Relaxed structures: RbZn4As3

In RbZn4As3, one Rb atom in 4 was replaced by Ca or Sr. All runs used one cell of 32 atoms, in which the atoms and the lattice relaxed.

RbZn4As3 (P4/mmm), relaxed in PBE (VASP):
{"group": "P4/mmm", "cell": {"a": 4.218, "c": 10.492}, "sites": [["As", "1a", 0, 0, 0], ["As", "2h", 0.5, 0.5, 0.2891], ["Rb", "1b", 0, 0, 0.5], ["Zn", "4i", 0, 0.5, 0.1566]]}

Ca substituting for Rb in RbZn4As3 (P4/mmm), 1 in 4, relaxed in PBE (VASP):
{"group": "I4mm", "cell": {"a": 8.511, "c": 20.476}, "sites": [["As", "2a", 0, 0, 0.5108], ["As", "2a", 0, 0, 0.9997], ["As", "4b", 0, 0.5, 0.0001], ["As", "8c", 0.2427, 0.2427, 0.1478], ["As", "8c", 0.245, 0.245, 0.3567], ["Ca", "2a", 0, 0, 0.1913], ["Rb", "2a", 0, 0, 0.7512], ["Rb", "4b", 0, 0.5, 0.2552], ["Zn", "8d", 0, 0.2451, 0.4262], ["Zn", "8d", 0, 0.2482, 0.9196], ["Zn", "8d", 0, 0.2549, 0.0724], ["Zn", "8d", 0, 0.2584, 0.5832]]}

Sr substituting for Rb in RbZn4As3 (P4/mmm), 1 in 4, relaxed in PBE (VASP):
{"group": "I4/mmm", "cell": {"a": 8.501, "c": 20.055}, "sites": [["As", "4d", 0, 0.5, 0.25], ["As", "4e", 0, 0, 0.2606], ["As", "16m", 0.2402, 0.2402, 0.1015], ["Rb", "2b", 0, 0, 0.5], ["Rb", "4c", 0, 0.5, 0], ["Sr", "2a", 0, 0, 0], ["Zn", "16n", 0, 0.244, 0.1772], ["Zn", "16n", 0, 0.2584, 0.3354]]}
